Relaxed structures: Ag2CdSnSe2Te2

In Ag2CdSnSe2Te2, every Sn atom was replaced by Ti, Zr, Hf or Pb. Each began in the structure of Ag2CdSnSe2Te2, and the atoms and the lattice relaxed within its symmetry.

Ag2CdSnSe2Te2 (Fmm2), relaxed in r2SCAN+rVV10 (our DFT code):
{"group": "Fmm2", "cell": {"a": 8.656, "b": 8.917, "c": 12.575}, "sites": [["Ag", "8b", 0.25, 0.25, 0.0015], ["Cd", "4a", 0, 0, 0.2287], ["Se", "8d", 0.2396, 0, 0.6117], ["Sn", "4a", 0, 0, 0.7347], ["Te", "8c", 0, 0.2483, 0.8652]]}

Ag2CdSnSe2Te2 (Fmm2), relaxed in PBE0 (VASP):
{"group": "Fmm2", "cell": {"a": 8.701, "b": 8.953, "c": 12.729}, "sites": [["Ag", "8b", 0.25, 0.25, 0.0007], ["Cd", "4a", 0, 0, 0.2307], ["Se", "8d", 0.2381, 0, 0.6139], ["Sn", "4a", 0, 0, 0.734], ["Te", "8c", 0, 0.2457, 0.8632]]}

Ag2CdSnSe2Te2 (Fmm2), relaxed in HSE06 (our DFT code):
{"group": "Fmm2", "cell": {"a": 8.71, "b": 8.967, "c": 12.745}, "sites": [["Ag", "8b", 0.25, 0.25, 0.0007], ["Cd", "4a", 0, 0, 0.2305], ["Se", "8d", 0.2385, 0, 0.6139], ["Sn", "4a", 0, 0, 0.734], ["Te", "8c", 0, 0.246, 0.8633]]}

Ag2CdTiSe2Te2 (Fmm2), relaxed in PBEsol (our DFT code):
{"group": "Fmm2", "cell": {"a": 8.549, "b": 8.75, "c": 12.092}, "sites": [["Ag", "8b", 0.25, 0.25, 0.002], ["Cd", "4a", 0, 0, 0.2387], ["Se", "8d", 0.2386, 0, 0.617], ["Te", "8c", 0, 0.2285, 0.8606], ["Ti", "4a", 0, 0, 0.7223]]}

Ag2CdTiSe2Te2 (Fmm2), relaxed in HSE06 (our DFT code):
{"group": "Fmm2", "cell": {"a": 8.638, "b": 8.836, "c": 12.435}, "sites": [["Ag", "8b", 0.25, 0.25, 0.0006], ["Cd", "4a", 0, 0, 0.2374], ["Se", "8d", 0.2338, 0, 0.6206], ["Te", "8c", 0, 0.2291, 0.8578], ["Ti", "4a", 0, 0, 0.7248]]}

Ag2CdZrSe2Te2 (Fmm2), relaxed in PBEsol (our DFT code):
{"group": "Fmm2", "cell": {"a": 8.752, "b": 8.842, "c": 12.236}, "sites": [["Ag", "8b", 0.25, 0.25, 0.0015], ["Cd", "4a", 0, 0, 0.2382], ["Se", "8d", 0.2492, 0, 0.6136], ["Te", "8c", 0, 0.2374, 0.8655], ["Zr", "4a", 0, 0, 0.7209]]}

Ag2CdZrSe2Te2 (Fmm2), relaxed in r2SCAN+rVV10 (our DFT code):
{"group": "Fmm2", "cell": {"a": 8.773, "b": 8.936, "c": 12.356}, "sites": [["Ag", "8b", 0.25, 0.25, 0.0017], ["Cd", "4a", 0, 0, 0.2367], ["Se", "8d", 0.2469, 0, 0.6145], ["Te", "8c", 0, 0.2395, 0.8639], ["Zr", "4a", 0, 0, 0.7234]]}

Ag2CdZrSe2Te2 (Fmm2), relaxed in HSE06 (our DFT code):
{"group": "Fmm2", "cell": {"a": 8.821, "b": 8.972, "c": 12.59}, "sites": [["Ag", "8b", 0.25, 0.25, 0.0003], ["Cd", "4a", 0, 0, 0.2363], ["Se", "8d", 0.2441, 0, 0.6169], ["Te", "8c", 0, 0.2393, 0.8623], ["Zr", "4a", 0, 0, 0.725]]}

Ag2CdHfSe2Te2 (Fmm2), relaxed in PBEsol (our DFT code):
{"group": "Fmm2", "cell": {"a": 8.707, "b": 8.85, "c": 12.239}, "sites": [["Ag", "8b", 0.25, 0.25, 0.0016], ["Cd", "4a", 0, 0, 0.2376], ["Hf", "4a", 0, 0, 0.7227], ["Se", "8d", 0.2461, 0, 0.6139], ["Te", "8c", 0, 0.2374, 0.8645]]}

Ag2CdHfSe2Te2 (Fmm2), relaxed in r2SCAN+rVV10 (our DFT code):
{"group": "Fmm2", "cell": {"a": 8.72, "b": 8.93, "c": 12.361}, "sites": [["Ag", "8b", 0.25, 0.25, 0.0019], ["Cd", "4a", 0, 0, 0.2363], ["Hf", "4a", 0, 0, 0.7248], ["Se", "8d", 0.2438, 0, 0.615], ["Te", "8c", 0, 0.2387, 0.8627]]}

Ag2CdHfSe2Te2 (Fmm2), relaxed in PBE0 (VASP):
{"group": "Fmm2", "cell": {"a": 8.765, "b": 8.954, "c": 12.581}, "sites": [["Ag", "8b", 0.25, 0.25, 0.0004], ["Cd", "4a", 0, 0, 0.2363], ["Hf", "4a", 0, 0, 0.7259], ["Se", "8d", 0.2413, 0, 0.6172], ["Te", "8c", 0, 0.2383, 0.8614]]}

Ag2CdPbSe2Te2 (Fmm2), relaxed in PBEsol (our DFT code):
{"group": "Fmm2", "cell": {"a": 8.743, "b": 8.967, "c": 12.53}, "sites": [["Ag", "8b", 0.25, 0.25, 0.0012], ["Cd", "4a", 0, 0, 0.2267], ["Pb", "4a", 0, 0, 0.7359], ["Se", "8d", 0.2488, 0, 0.1055], ["Te", "8c", 0, 0.2391, 0.3722]]}

Ag2CdPbSe2Te2 (Fmm2), relaxed in r2SCAN+rVV10 (our DFT code):
{"group": "Fmm2", "cell": {"a": 8.75, "b": 9.017, "c": 12.618}, "sites": [["Ag", "8b", 0.25, 0.25, 0.0018], ["Cd", "4a", 0, 0, 0.2261], ["Pb", "4a", 0, 0, 0.7368], ["Se", "8d", 0.2481, 0, 0.6073], ["Te", "8c", 0, 0.2412, 0.3696]]}

Ag2CdPbSe2Te2 (Fmm2), relaxed in HSE06 (our DFT code):
{"group": "Fmm2", "cell": {"a": 8.81, "b": 9.05, "c": 12.776}, "sites": [["Ag", "8b", 0.25, 0.25, 0.0008], ["Cd", "4a", 0, 0, 0.2275], ["Pb", "4a", 0, 0, 0.7365], ["Se", "8d", 0.2448, 0, 0.6104], ["Te", "8c", 0, 0.2452, 0.367]]}
